Relaxed structures: HfAu5

Films of HfAu5 were cut with (010) or (100) faces. Each has the bulk's composition, and bare surfaces. The in-plane lattice was held at the bulk's, and all atoms relaxed.

HfAu5 (Cmmm), relaxed in r2SCAN+D3(BJ):
{"group": "Cmmm", "cell": {"a": 4.36, "b": 12.036, "c": 4.057}, "sites": [["Au", "2c", 0, 0.5, 0.5], ["Au", "4i", 0, 0.3367, 0], ["Au", "4j", 0, 0.1644, 0.5], ["Hf", "2a", 0, 0, 0]]}

The (010) surface of HfAu5 (Cmmm), 12.0 Å film, relaxed in r2SCAN+D3(BJ):
12
Lattice="4.0573 0 0 0 4.3595 0 0 0 22.9906" pbc="T T F"
Au 2.029 2.18 6.443
Au 0 0 6.573
Hf 0 2.18 8.418
Au 2.029 0 8.564
Au 2.029 2.18 10.429
Au 0 0 10.487
Au 0 2.18 12.504
Au 2.029 0 12.561
Au 2.029 2.18 14.427
Hf 0 0 14.573
Au 0 2.18 16.417
Au 2.029 0 16.548

The (100) surface of HfAu5 (Cmmm), 13.0 Å film, relaxed in r2SCAN:
36
Lattice="4.0754 0 0 0 12.0901 0 0 0 23.7964" pbc="T T F"
Au 2.038 0 6.405
Au 2.038 4.127 6.377
Au 2.038 7.964 6.377
Au 0 2.018 6.487
Hf 0 6.045 6.525
Au 0 10.072 6.487
Hf 0 0 8.447
Au 2.038 2.011 8.607
Au 0 4.095 8.646
Au 0 7.995 8.646
Au 2.038 10.079 8.607
Au 2.038 6.045 8.731
Au 2.038 0 10.748
Au 0 1.959 10.763
Hf 0 6.045 10.828
Au 0 10.131 10.763
Au 2.038 4.052 10.858
Au 2.038 8.038 10.858
Au 2.038 1.993 12.938
Au 2.038 10.097 12.938
Hf 0 0 12.968
Au 0 4.086 13.033
Au 2.038 6.045 13.048
Au 0 8.004 13.033
Au 2.038 0 15.066
Au 0 1.95 15.151
Au 2.038 4.034 15.19
Au 2.038 8.056 15.19
Au 0 10.14 15.151
Hf 0 6.045 15.35
Hf 0 0 17.271
Au 0 4.027 17.309
Au 0 8.063 17.309
Au 2.038 1.919 17.419
Au 2.038 6.045 17.392
Au 2.038 10.172 17.419

The (100) surface of HfAu5 (Cmmm), 13.0 Å film, relaxed in PBEsol:
36
Lattice="4.0505 0 0 0 12.0428 0 0 0 23.7964" pbc="T T F"
Au 2.025 0 6.507
Au 2.025 4.083 6.526
Au 2.025 7.96 6.526
Au 0 2.004 6.582
Hf 0 6.021 6.603
Au 0 10.039 6.582
Hf 0 0 8.517
Au 2.025 2.011 8.672
Au 0 4.077 8.709
Au 0 7.966 8.709
Au 2.025 10.032 8.672
Au 2.025 6.021 8.765
Au 2.025 0 10.775
Au 0 1.961 10.788
Au 0 10.082 10.788
Au 2.025 4.033 10.87
Hf 0 6.021 10.859
Au 2.025 8.01 10.87
Hf 0 0 12.937
Au 2.025 1.989 12.926
Au 2.025 10.054 12.926
Au 0 4.061 13.008
Au 2.025 6.021 13.021
Au 0 7.982 13.008
Au 2.025 0 15.031
Au 0 1.945 15.088
Au 2.025 4.011 15.125
Au 2.025 8.032 15.125
Au 0 10.098 15.088
Hf 0 6.021 15.28
Hf 0 0 17.194
Au 0 4.018 17.215
Au 0 8.025 17.215
Au 2.025 1.938 17.27
Au 2.025 6.021 17.29
Au 2.025 10.104 17.27

The (100) surface of HfAu5 (Cmmm), 13.0 Å film, relaxed in r2SCAN+D3(BJ):
36
Lattice="4.0573 0 0 0 12.0354 0 0 0 23.7964" pbc="T T F"
Au 2.029 0 6.428
Au 2.029 4.097 6.405
Au 2.029 7.938 6.405
Au 0 2.007 6.506
Hf 0 6.018 6.536
Au 0 10.028 6.506
Hf 0 0 8.469
Au 2.029 2.005 8.632
Au 2.029 10.03 8.632
Au 0 4.075 8.665
Au 2.029 6.018 8.742
Au 0 7.961 8.665
Au 2.029 0 10.761
Au 0 1.954 10.775
Hf 0 6.018 10.836
Au 0 10.081 10.775
Au 2.029 4.031 10.861
Au 2.029 8.005 10.861
Au 2.029 1.987 12.935
Au 2.029 10.049 12.935
Hf 0 0 12.961
Au 0 4.064 13.022
Au 2.029 6.018 13.035
Au 0 7.972 13.022
Au 2.029 0 15.054
Au 0 1.943 15.131
Au 0 10.092 15.131
Au 2.029 4.013 15.165
Au 2.029 8.023 15.165
Hf 0 6.018 15.328
Hf 0 0 17.26
Au 0 4.01 17.29
Au 0 8.025 17.29
Au 2.029 1.921 17.392
Au 2.029 6.018 17.368
Au 2.029 10.115 17.392
